Computed properties of MoWCu2Rh2 (Imm2)

MoWCu2Rh2 was modelled from NbWRu2Co2 (Imm2; itself made from NbCo2 by substitution) by replacing Co by Rh, then replacing Ru by Cu, then replacing Nb by Mo.

Method
Structure relaxed by r2SCAN in our DFT code. Also run on that structure: the hybrid HSE06 (our DFT code). Relaxed separately: PBEsol (our DFT code) and the machine-learned potential PET-OMat-S.

Computing times, on virtual CPUs of a shared AMD EPYC server
Method | k-points | One run
r2SCAN (our DFT code) | 11×11×11 | 2.2 min on 1 CPU
r2SCAN (GPAW) | 11×11×11 | not given
PBEsol (our DFT code) | 11×11×11 | 96 s on 1 CPU
TM (VASP) | 11×11×11 | not given
r2SCAN+SOC (our DFT code) | 11×11×11 | 2.6 min on 2 CPUs
HSE06 (our DFT code) | 9×9×9 | 75 s on 8 CPUs
PET-OMat-S | n/a | under 1 s on 1 CPU
One run is the wall time to compute the 6-atom cell from scratch, at fixed geometry with those k-points, plus any analysis of its bands, orbitals and charges, which differs between methods.

HSE06 tends to make a metal's bands too wide and its moments too large, so a GGA is often nearer to measurement. The density of states is a broadened average over interpolated bands, and can be 20% or more from the value at the Fermi level itself.

Structure
The crystal is orthorhombic (Imm2). Its primitive cell in POSCAR format:
MoWCu2Rh2
1.0
-2.3453 2.5575 3.4273
2.3453 -2.5575 3.4273
2.3453 2.5575 -3.4273
Rh Mo Cu W
2 1 2 1
Direct
0.8751 0.6247 0.2504
0.3742 0.6247 0.7496
0.993 0.993 0
0.3748 0.6249 0.25
0.3748 0.1248 0.75
0.758 0.258 0.5

Properties
Formation energy (eV/atom): r2SCAN gives 0.208, PBEsol gives 0.189, PET-OMat-S gives 0.176
Volume per atom (Å³): r2SCAN gives 13.71, PBEsol gives 13.52, PET-OMat-S gives 13.92
Density of states at E_F (states/eV per atom): r2SCAN gives 0.96, HSE06 gives 0.71, PBEsol gives 1.03
Highest phonon at Γ (cm⁻¹): PBEsol gives 409, PET-OMat-S gives 401

It has no band gap in r2SCAN, and the states at the Fermi level are mainly Rh d and Mo d. It has none in HSE06 either.

Stability
At 0 K, PBEsol finds it unstable, with imaginary vibration at the zone centre (down to 68i cm⁻¹). In r2SCAN it is unstable against its elements.